Relaxed structures: AlCu

Films of AlCu with (10-10) faces were cut to different thicknesses. Each has the bulk's composition, and bare surfaces. Indices refer to the conventional cell of the ordered crystal (R-3m). On the cubic axes of the simpler crystal in which Al and Cu aren't told apart, (10-10) is of the type {211}. The in-plane lattice was held at the bulk's, and all atoms relaxed.

The (10-10) surface of AlCu (R-3m), 4.0 Å film, relaxed in PBEsol (GPAW):
10
Lattice="2.7554 0 0 0 12.2318 0 0 0 16.1752" pbc="T T F"
Al 0 4.454 6.843
Al 1.378 8.316 6.84
Cu 1.378 2.416 7.026
Cu 0 10.363 7.169
Al 1.378 0 8.088
Cu 1.378 6.116 8.088
Cu 0 1.869 9.006
Cu 1.378 9.816 9.149
Al 1.378 3.916 9.335
Al 0 7.778 9.332

The (10-10) surface of AlCu (R-3m), 4.8 Å film, relaxed in PBEsol (GPAW):
12
Lattice="2.7554 0 0 0 12.2318 0 0 0 16.969" pbc="T T F"
Cu 1.378 2.723 6.492
Al 1.378 0.276 7.006
Al 0 4.612 7.248
Al 1.378 8.396 7.439
Cu 0 10.457 7.37
Cu 0 1.946 8.408
Cu 1.378 6.208 8.56
Al 0 11.99 9.529
Cu 1.378 9.929 9.599
Al 1.378 3.543 9.721
Al 0 7.878 9.963
Cu 0 5.432 10.476

The (10-10) surface of AlCu (R-3m), 5.6 Å film, relaxed in PBEsol (GPAW):
14
Lattice="2.7554 0 0 0 12.2318 0 0 0 17.7627" pbc="T T F"
Al 1.378 8.347 6.498
Cu 1.378 2.37 6.884
Al 0 4.363 7.201
Cu 0 10.279 7.447
Al 1.378 0.071 7.986
Cu 1.378 6.22 8.092
Cu 0 2.039 8.881
Al 0 8.155 8.881
Cu 1.378 10.089 9.67
Al 1.378 4.007 9.777
Cu 0 6.03 10.316
Al 0 11.946 10.561
Cu 1.378 1.707 10.879
Al 1.378 7.962 11.265

The (10-10) surface of AlCu (R-3m), 6.4 Å film, relaxed in PBEsol (GPAW):
16
Lattice="2.7554 0 0 0 12.2318 0 0 0 18.5565" pbc="T T F"
Al 1.378 8.41 6.745
Al 0 4.686 6.841
Cu 1.378 2.664 7.148
Cu 0 10.386 7.36
Al 1.378 0.17 7.928
Cu 1.378 6.315 8.165
Cu 0 1.959 9.079
Al 0 8.173 9.169
Al 1.378 4.058 9.387
Cu 1.378 10.273 9.477
Cu 0 5.917 10.391
Al 0 12.061 10.628
Cu 1.378 1.845 11.196
Cu 0 9.568 11.408
Al 1.378 7.546 11.715
Al 0 3.822 11.811
